Crystal record: Ga3Al5As6Sb2 (R3m)

The starting structure is that of AlAs (F-43m), with 1/4 of the As replaced by Sb and 3/8 of the Al replaced by Ga in one ordered arrangement.

How was it computed?
We optimised the atoms and lattice with plane-wave r2SCAN in our DFT code, keeping the symmetry. For comparison we relaxed it with PBEsol (our DFT code).

Computing times, on virtual CPUs of a shared AMD EPYC server
Method | k-points | One run
r2SCAN (our DFT code) | 7×7×1 | 2.4 min on 1 CPU
r2SCAN (VASP) | 7×7×1 | not given
PBEsol (our DFT code) | 7×7×1 | 97 s on 1 CPU
r2SCAN+SOC (our DFT code) | 7×7×1 | 64 s on 4 CPUs
HSE06 (our DFT code) | 3×3×1 | 1.8 min on 1 CPU
HSE06 (VASP) | 3×3×1 | not given
One run is the wall time to compute the 16-atom cell from scratch, at fixed geometry with those k-points, plus any analysis of its bands, orbitals and charges, which differs between methods. Semilocal runs correct the energies, forces and stresses of HSE06 (our DFT code) and HSE06 (VASP) for a coarse k-mesh, and a single run's time leaves them out.

The hardness isn't simulated, but is estimated as 0.151 times the shear modulus, by Teter's empirical rule. In tests on known covalent crystals, that was typically within 20% of the measured hardness, and at times 50% off. It leaves out the hardening of real samples by alloying, dopants and other defects.

Where are the atoms?
The crystal is trigonal (R3m). Its primitive cell in fractional coordinates:
a, b, c = 4.101, 4.101, 26.92 Å; α, β, γ = 94.37°, 94.37°, 60°
Al 0.0027 0.0027 0.0081
Al 0.6292 0.6292 0.8875
Al 0.25 0.25 0.7499
Al 0.1237 0.1237 0.371
Al 0.75 0.75 0.25
Ga 0.871 0.871 0.613
Ga 0.4974 0.4974 0.4921
Ga 0.3765 0.3765 0.1294
As 0.6597 0.6597 0.9792
As 0.5279 0.5279 0.5837
As 0.1542 0.1542 0.4627
As 0.7806 0.7806 0.3419
As 0.4071 0.4071 0.2212
As 0.0333 0.0333 0.0998
Sb 0.2829 0.2829 0.8488
Sb 0.9039 0.9039 0.7116

What is known of its stability?
At 0 K, PBEsol finds no imaginary vibration at the zone centre.

What does the calculation predict?
Formation energy (eV/atom): r2SCAN gives −0.446, PBEsol gives −0.285
Bulk modulus (GPa): PBEsol gives 64
Vickers hardness estimate (GPa): PBEsol gives 5.3
Shear modulus (GPa): PBEsol gives 35